Computed properties of Sc2Ga3 (Immm)

Sc2Ga3 was built from Sc2Ge3 (Immm) by replacing Ge by Ga.

r2SCAN: meta-GGA DFT (VASP), gave the structure
PBEsol: plane-wave DFT (GPAW), relaxed for itself
PET-MAD-S 1.6: machine-learned potential, relaxed for itself
optPBE-vdW: plane-wave DFT (VASP), at the r2SCAN geometry

Computing times, on virtual CPUs of a shared Intel Xeon server
Method | k-points | One run
r2SCAN (VASP) | 11×11×11 | not given
r2SCAN (GPAW) | 11×11×11 | 3.3 min on 8 CPUs
PBEsol (GPAW) | 11×11×11 | 4.1 min on 2 CPUs
optPBE-vdW (VASP) | 11×11×11 | not given
PET-MAD-S 1.6 | n/a | under 1 s on 1 CPU
One run is the wall time to compute the 5-atom cell from scratch, at fixed geometry with those k-points, plus any analysis of its bands, orbitals and charges, which differs between methods.

optPBE-vdW is a nonlocal van der Waals functional whose exchange was fitted to molecular dimers. The density of states is a broadened average over interpolated bands, and can be 20% or more from the value at the Fermi level itself.

data_Sc2Ga3
_symmetry_space_group_name_H-M 'Immm'
_symmetry_Int_Tables_number 71
_cell_length_a 3.895
_cell_length_b 5.709
_cell_length_c 8.426
_cell_angle_alpha 90
_cell_angle_beta 90
_cell_angle_gamma 90
loop_
_atom_site_label
_atom_site_fract_x
_atom_site_fract_y
_atom_site_fract_z
Sc1 0 0 0.2857
Ga1 0.5 0 0
Ga2 0 0.2842 0

At 0 K, PET-MAD-S 1.6 finds no imaginary vibration in a supercell of 40 atoms.

Method | Formation energy (eV/atom) | Volume per atom (Å³) | Bulk modulus (GPa) | Density of states at E_F (states/eV per atom)
r2SCAN | −0.591 | 18.74 | n/a | 0.66
PBEsol | −0.550 | 18.49 | n/a | 0.75
PET-MAD-S 1.6 | −0.601 | 18.65 | 84 | n/a
optPBE-vdW | n/a | n/a | n/a | 0.76

It has no band gap in r2SCAN, and the states at the Fermi level are mainly Sc d.